Relaxed structures: Ru2PtNi

Films of Ru2PtNi with (110) faces were cut to different thicknesses. Each has the bulk's composition, and bare surfaces. The in-plane lattice was held at the bulk's, and all atoms relaxed.

The (110) surface of Ru2PtNi (P4mm), 9.5 Å film, relaxed in PBE (VASP):
20
Lattice="3.8138 0 0 0 7.4643 0 0 0 20.6275" pbc="T T F"
Pt 0 1.785 6.494
Ru 1.907 3.793 6.573
Ru 0 5.685 6.621
Ni 1.907 7.43 6.643
Ru 0 3.838 8.337
Pt 1.907 1.813 8.414
Ru 1.907 5.589 8.376
Ni 0 7.414 8.433
Pt 0 1.805 10.314
Ru 1.907 3.809 10.314
Ru 0 5.598 10.314
Ni 1.907 7.395 10.314
Pt 1.907 1.813 12.214
Ni 0 7.414 12.194
Ru 0 3.838 12.291
Ru 1.907 5.589 12.252
Ru 0 5.685 14.007
Ni 1.907 7.43 13.985
Pt 0 1.785 14.133
Ru 1.907 3.793 14.054
